Relaxed structures: ZrMoS4

In ZrMoS4, every Mo atom was replaced by W or Pt. Each began in the structure of ZrMoS4, and the atoms and the lattice relaxed within its symmetry.

ZrWS4 (P2/m), unstable to distortion according to a learned potential, relaxed in rVV10:
{"group": "P2/m", "cell": {"a": 5.877, "b": 3.459, "c": 6.014, "beta": 90.23}, "sites": [["S", "2m", 0.2638, 0, 0.3208], ["S", "2n", 0.257, 0.5, 0.8476], ["W", "1a", 0, 0, 0], ["Zr", "1f", 0, 0.5, 0.5]]}

ZrPtS4 (P2/m), unstable to distortion according to a learned potential, relaxed in rVV10:
{"group": "P2/m", "cell": {"a": 5.749, "b": 3.669, "c": 6.011, "beta": 92.16}, "sites": [["Pt", "1a", 0, 0, 0], ["S", "2m", 0.2621, 0, 0.6808], ["S", "2n", 0.2452, 0.5, 0.1489], ["Zr", "1f", 0, 0.5, 0.5]]}
